Relaxed structures: Fe4N

The amount of O in Fe4N was varied, by putting it in place of one N atom in cells of 40 and 20 atoms. In each cell the atoms and the lattice relaxed.

O substituting for N in Fe4N (Pm-3m), 12.5% O, spin-polarized, relaxed in PBEsol (VASP):
{"group": "Pm-3m", "cell": {"a": 7.456}, "sites": [["Fe", "6e", 0, 0, 0.2534], ["Fe", "6f", 0.2503, 0.5, 0.5], ["Fe", "8g", 0.2524, 0.2524, 0.2524], ["Fe", "12h", 0, 0.2505, 0.5], ["N", "1b", 0.5, 0.5, 0.5], ["N", "3c", 0, 0.5, 0.5], ["N", "3d", 0, 0, 0.5], ["O", "1a", 0, 0, 0]]}

O substituting for N in Fe4N (Pm-3m), 25% O, spin-polarized, relaxed in PBEsol (VASP) (doubtful):
{"group": "Im-3m", "cell": {"a": 7.486}, "sites": [["Fe", "8c", 0.25, 0.25, 0.25], ["Fe", "12d", 0, 0.25, 0.5], ["Fe", "12e", 0, 0, 0.2531], ["N", "6b", 0, 0, 0.5], ["O", "2a", 0, 0, 0]]}

O substituting for N in Fe4N (Pm-3m), 25% O, spin-polarized, relaxed in r2SCAN (VASP):
{"group": "Im-3m", "cell": {"a": 7.604}, "sites": [["Fe", "8c", 0.25, 0.25, 0.25], ["Fe", "12d", 0, 0.25, 0.5], ["Fe", "12e", 0, 0, 0.2529], ["N", "6b", 0, 0, 0.5], ["O", "2a", 0, 0, 0]]}

O substituting for N in Fe4N (Pm-3m), 25% O, spin-polarized, relaxed in PBE (CP2K):
{"group": "Im-3m", "cell": {"a": 7.627}, "sites": [["Fe", "8c", 0.25, 0.25, 0.25], ["Fe", "12d", 0, 0.25, 0.5], ["Fe", "12e", 0, 0, 0.2537], ["N", "6b", 0, 0, 0.5], ["O", "2a", 0, 0, 0]]}
